Computed properties of Cu2AlBSe4 (Ama2)

This crystal was modelled from Cu2InBSe4 (I-4) by rearranging the Cu and In atoms into a pattern of space group Ama2, then replacing In by Al.

We optimised the atoms and lattice with plane-wave r2SCAN in VASP, keeping the symmetry. We then ran the hybrid HSE06 (VASP) on the result. For comparison we relaxed it with PBEsol (VASP).

Computing times, on virtual CPUs of a shared AMD EPYC server
Method | k-points | One run
r2SCAN (VASP) | 5×5×4 | not given
PBEsol (VASP) | 5×5×4 | not given
TASK (GPAW) | 5×5×4 | 18 min on 8 CPUs
PBEsol0 (VASP) | 3×3×3 | not given
HSE06 (VASP) | 3×3×3 | not given
One run is the wall time to compute the 16-atom cell from scratch, at fixed geometry with those k-points, plus any analysis of its bands, orbitals and charges, which differs between methods.

Property | Method and value
Band gap (eV) | r2SCAN gives 0.46, HSE06 gives 1.04, PBEsol gives 0.09
Formation energy (eV/atom) | r2SCAN gives −0.416, PBEsol gives −0.313
Volume per atom (Å³) | r2SCAN gives 19.33, PBEsol gives 19.00
Harmonic-mean electron mass (m_e) | r2SCAN gives 0.197
Harmonic-mean hole mass (m_e) | r2SCAN gives 0.36

In r2SCAN the gap is direct; the valence edge is mainly Cu d and Se p; the conduction edge is mainly Se s and Al s. TASK in the program GPAW disagrees on the harmonic-mean electron mass, giving 0.422 m_e. The hybrid PBEsol0 in the program VASP disagrees on the band gap, giving 1.65 eV.

At 0 K, the machine-learned potential PET-OMat-S finds no imaginary vibration in a supercell of 64 atoms.

data_Cu2AlBSe4
_symmetry_space_group_name_H-M 'Ama2'
_symmetry_Int_Tables_number 40
_cell_length_a 7.677
_cell_length_b 7.689
_cell_length_c 10.481
_cell_angle_alpha 90
_cell_angle_beta 90
_cell_angle_gamma 90
loop_
_atom_site_label
_atom_site_fract_x
_atom_site_fract_y
_atom_site_fract_z
B1 0.25 0.2294 0.2518
Cu1 0 0 0.0077
Al1 0 0 0.4899
Cu2 0.75 0.2382 0.2511
Se1 0.0267 0.2577 0.3652
Se2 0.25 0.4774 0.1354
Se3 0.25 0.0278 0.1337